Relaxed structures: NaMnAs

In NaMnAs, one Mn atom in 8 was replaced by Mg or Zn. All runs used one cell of 24 atoms, in which the atoms and the lattice relaxed.

Mg substituting for Mn in NaMnAs (P4/nmm), 1 in 8, spin-polarized, relaxed in PBE (GPAW):
{"group": "I-4m2", "cell": {"a": 8.298, "c": 14.229}, "sites": [["As", "8i", 0, 0.2504, 0.6045], ["As", "8i", 0, 0.2609, 0.1059], ["Mg", "2a", 0, 0, 0], ["Mn", "2b", 0, 0, 0.5], ["Mn", "4f", 0, 0.5, 0], ["Mn", "8g", 0.2453, 0.2453, 0.5], ["Na", "8i", 0, 0.2498, 0.322], ["Na", "8i", 0, 0.2514, 0.8228]]}

Zn substituting for Mn in NaMnAs (P4/nmm), 1 in 8, spin-polarized, relaxed in PBE (GPAW):
{"group": "I-4m2", "cell": {"a": 8.244, "c": 14.213}, "sites": [["As", "8i", 0, 0.2511, 0.6048], ["As", "8i", 0, 0.256, 0.105], ["Mn", "2b", 0, 0, 0.5], ["Mn", "4f", 0, 0.5, 0.0008], ["Mn", "8g", 0.2465, 0.2465, 0.5], ["Na", "8i", 0, 0.2478, 0.3225], ["Na", "8i", 0, 0.2493, 0.8241], ["Zn", "2a", 0, 0, 0]]}
